Relaxed structures: PbCdF4

In PbCdF4, every Pb atom was replaced by Ca or Sn. Each began in the structure of PbCdF4, and the atoms and the lattice relaxed within its symmetry.

CaCdF4 (R-3m), relaxed in PBE (VASP):
{"group": "R-3m", "cell": {"a": 3.888, "c": 19.12}, "sites": [["Ca", "3a", 0, 0, 0], ["Cd", "3b", 0, 0, 0.5], ["F", "6c", 0, 0, 0.125], ["F", "6c", 0, 0, 0.3751]]}

CaCdF4 (R-3m), held on the lattice of PbCdF4, relaxed in PBE (VASP):
{"group": "R-3m", "cell": {"a": 4.084, "c": 19.677}, "sites": [["Ca", "3a", 0, 0, 0], ["Cd", "3b", 0, 0, 0.5], ["F", "6c", 0, 0, 0.1253], ["F", "6c", 0, 0, 0.3756]]}
